Crystal record: LaNb2O6 (C2/m)

The starting structure is a calculated one from the Alexandria database (agm002301783).

Structure relaxed by r2SCAN in our DFT code. Relaxed separately: PBEsol (our DFT code) and the machine-learned potential SevenNet-l3i5.

Computing times, on virtual CPUs of a shared AMD EPYC server
Method | k-points | One run
r2SCAN (our DFT code) | 8×8×5 | 59 s on 1 CPU
r2SCAN (VASP) | 8×8×5 | not given
PBEsol (our DFT code) | 8×8×5 | 36 s on 1 CPU
r2SCAN (our DFT code, second run) | 8×8×5 | 57 s on 1 CPU
HSE06 (our DFT code) | 8×8×5 | 2.2 min on 6 CPUs
SevenNet-l3i5 | n/a | under 1 s on 1 CPU
PBEsol+DMFT (w2dynamics) | 10×10×10 | not given
One run is the wall time to compute the 9-atom cell from scratch, at fixed geometry with those k-points, plus any analysis of its bands, orbitals and charges, which differs between methods. DMFT's k-points and times are for primitive cells, which can have fewer atoms, and one run covers its bands and all the iterations of its loop.

The density of states is a broadened average over interpolated bands, and can be 20% or more from the value at the Fermi level itself.

Monoclinic, C2/m (No. 12), with a = 9.611 Å, b = 4.066 Å, c = 7.246 Å, β = 115.1°
O 4i (0.012, 0, 0.679), 4i (0.304, 0, 0.404), 4i (0.657, 0, 0.137)
Nb 4i (0.184, 0, 0.598)
La 2a (0, 0, 0)

Formation energy (eV/atom): r2SCAN gives −3.145, PBEsol gives −2.961, SevenNet-l3i5 gives −2.842
Volume per atom (Å³): r2SCAN gives 14.24, PBEsol gives 14.01, SevenNet-l3i5 gives 14.72
Bulk modulus (GPa): PBEsol gives 134, SevenNet-l3i5 gives 121
Density of states at E_F (states/eV per atom): r2SCAN gives 0.09, PBEsol gives 0.09
Shear modulus (GPa): PBEsol gives 61, SevenNet-l3i5 gives 45
Debye temperature from elasticity (K): PBEsol gives 458, SevenNet-l3i5 gives 399
Highest phonon at Γ (cm⁻¹): PBEsol gives 770, SevenNet-l3i5 gives 752

It has no band gap in r2SCAN, and the states at the Fermi level are mainly Nb d. It has none in HSE06 either. Dynamical mean-field theory (PBEsol+DMFT in w2dynamics; U = 3.1 eV and J = 0.48 eV on Nb d; a static U of 8 eV on O p; no 4f states) describes the paramagnet at 600 K. Such results depend on U and J, and some true Mott insulators stay metals. The paramagnet is a Fermi liquid. It has a mass enhancement of 1.1 and no large unscreened d moment.

At 0 K, PBEsol finds no imaginary vibration at the zone centre.